Relaxed structures: GeSi7

In GeSi7, one Ge atom in 4 was replaced by Al, P or Sb. All runs used one cell of 32 atoms, in which the atoms and the lattice relaxed.

Al substituting for Ge in GeSi7 (R3m), 1 in 4, relaxed in PBEsol (VASP):
{"group": "R3m", "cell": {"a": 7.723, "c": 38.03}, "sites": [["Al", "3a", 0, 0, 0.1236], ["Ge", "9b", 0.0017, 0.5008, 0.1249], ["Si", "3a", 0, 0, 0.0601], ["Si", "3a", 0, 0, 0.3123], ["Si", "3a", 0, 0, 0.3744], ["Si", "3a", 0, 0, 0.5636], ["Si", "3a", 0, 0, 0.6249], ["Si", "3a", 0, 0, 0.8136], ["Si", "3a", 0, 0, 0.8755], ["Si", "9b", 0.0003, 0.5001, 0.625], ["Si", "9b", 0.0015, 0.5007, 0.3121], ["Si", "9b", 0.1667, 0.3334, 0.7072], ["Si", "9b", 0.1667, 0.3334, 0.8963], ["Si", "9b", 0.1669, 0.3338, 0.3949], ["Si", "9b", 0.1672, 0.3345, 0.1478], ["Si", "9b", 0.1677, 0.3354, 0.2092]]}

Al substituting for Ge in GeSi7 (R3m), 1 in 4, relaxed in r2SCAN (VASP):
{"group": "R3m", "cell": {"a": 7.732, "c": 38.075}, "sites": [["Al", "3a", 0, 0, 0.8764], ["Ge", "9b", 0.1674, 0.3348, 0.2084], ["Si", "3a", 0, 0, 0.1244], ["Si", "3a", 0, 0, 0.1863], ["Si", "3a", 0, 0, 0.3751], ["Si", "3a", 0, 0, 0.4364], ["Si", "3a", 0, 0, 0.6256], ["Si", "3a", 0, 0, 0.6878], ["Si", "3a", 0, 0, 0.9398], ["Si", "9b", 0.0001, 0.5001, 0.437], ["Si", "9b", 0.0003, 0.5001, 0.6261], ["Si", "9b", 0.0005, 0.5002, 0.9386], ["Si", "9b", 0.0012, 0.5006, 0.1855], ["Si", "9b", 0.002, 0.501, 0.1241], ["Si", "9b", 0.1668, 0.3335, 0.7083], ["Si", "9b", 0.1673, 0.3347, 0.0213]]}

P substituting for Ge in GeSi7 (R3m), 1 in 4, relaxed in PBEsol (VASP):
{"group": "R3m", "cell": {"a": 7.711, "c": 37.527}, "sites": [["Ge", "9b", 0.0027, 0.5014, 0.8756], ["P", "3a", 0, 0, 0.8745], ["Si", "3a", 0, 0, 0.1241], ["Si", "3a", 0, 0, 0.1863], ["Si", "3a", 0, 0, 0.3748], ["Si", "3a", 0, 0, 0.4384], ["Si", "3a", 0, 0, 0.6256], ["Si", "3a", 0, 0, 0.6879], ["Si", "3a", 0, 0, 0.937], ["Si", "9b", 0, 0.5, 0.6249], ["Si", "9b", 0.0013, 0.5007, 0.6877], ["Si", "9b", 0.1667, 0.3333, 0.708], ["Si", "9b", 0.1669, 0.3339, 0.2723], ["Si", "9b", 0.167, 0.334, 0.7705], ["Si", "9b", 0.168, 0.3359, 0.5203], ["Si", "9b", 0.1684, 0.3368, 0.4578]]}

P substituting for Ge in GeSi7 (R3m), 1 in 4, relaxed in r2SCAN (VASP):
{"group": "R3m", "cell": {"a": 7.719, "c": 37.583}, "sites": [["Ge", "9b", 0.168, 0.336, 0.4578], ["P", "3a", 0, 0, 0.1254], ["Si", "3a", 0, 0, 0.0629], ["Si", "3a", 0, 0, 0.312], ["Si", "3a", 0, 0, 0.3744], ["Si", "3a", 0, 0, 0.5616], ["Si", "3a", 0, 0, 0.6252], ["Si", "3a", 0, 0, 0.8138], ["Si", "3a", 0, 0, 0.8759], ["Si", "9b", 0.0006, 0.5003, 0.061], ["Si", "9b", 0.0006, 0.5003, 0.5629], ["Si", "9b", 0.0029, 0.5015, 0.8131], ["Si", "9b", 0.0033, 0.5017, 0.8755], ["Si", "9b", 0.1667, 0.3334, 0.7084], ["Si", "9b", 0.1667, 0.3334, 0.9586], ["Si", "9b", 0.1673, 0.3346, 0.6457]]}

Sb substituting for Ge in GeSi7 (R3m), 1 in 4, relaxed in PBEsol (VASP) (doubtful):
{"group": "R3m", "cell": {"a": 7.762, "c": 37.88}, "sites": [["Ge", "9b", 0.1685, 0.337, 0.4577], ["Sb", "3a", 0, 0, 0.1248], ["Si", "3a", 0, 0, 0.0566], ["Si", "3a", 0, 0, 0.3119], ["Si", "3a", 0, 0, 0.3741], ["Si", "3a", 0, 0, 0.5636], ["Si", "3a", 0, 0, 0.6254], ["Si", "3a", 0, 0, 0.8142], ["Si", "3a", 0, 0, 0.8761], ["Si", "9b", 0.0004, 0.5002, 0.3116], ["Si", "9b", 0.0008, 0.5004, 0.563], ["Si", "9b", 0.0011, 0.5006, 0.0609], ["Si", "9b", 0.0046, 0.5023, 0.3737], ["Si", "9b", 0.1667, 0.3335, 0.9586], ["Si", "9b", 0.1671, 0.3341, 0.2103], ["Si", "9b", 0.1774, 0.3548, 0.1486]]}

Sb substituting for Ge in GeSi7 (R3m), 1 in 4, relaxed in r2SCAN (VASP):
{"group": "R3m", "cell": {"a": 7.772, "c": 37.931}, "sites": [["Ge", "9b", 0.0034, 0.5017, 0.8756], ["Sb", "3a", 0, 0, 0.8752], ["Si", "3a", 0, 0, 0.1239], ["Si", "3a", 0, 0, 0.1858], ["Si", "3a", 0, 0, 0.3746], ["Si", "3a", 0, 0, 0.4364], ["Si", "3a", 0, 0, 0.6259], ["Si", "3a", 0, 0, 0.6881], ["Si", "3a", 0, 0, 0.9433], ["Si", "9b", 0.0002, 0.5001, 0.3747], ["Si", "9b", 0.001, 0.5005, 0.1231], ["Si", "9b", 0.0205, 0.5102, 0.1847], ["Si", "9b", 0.1669, 0.3338, 0.0217], ["Si", "9b", 0.1671, 0.3341, 0.7703], ["Si", "9b", 0.1672, 0.3344, 0.2725], ["Si", "9b", 0.1688, 0.3375, 0.9597]]}
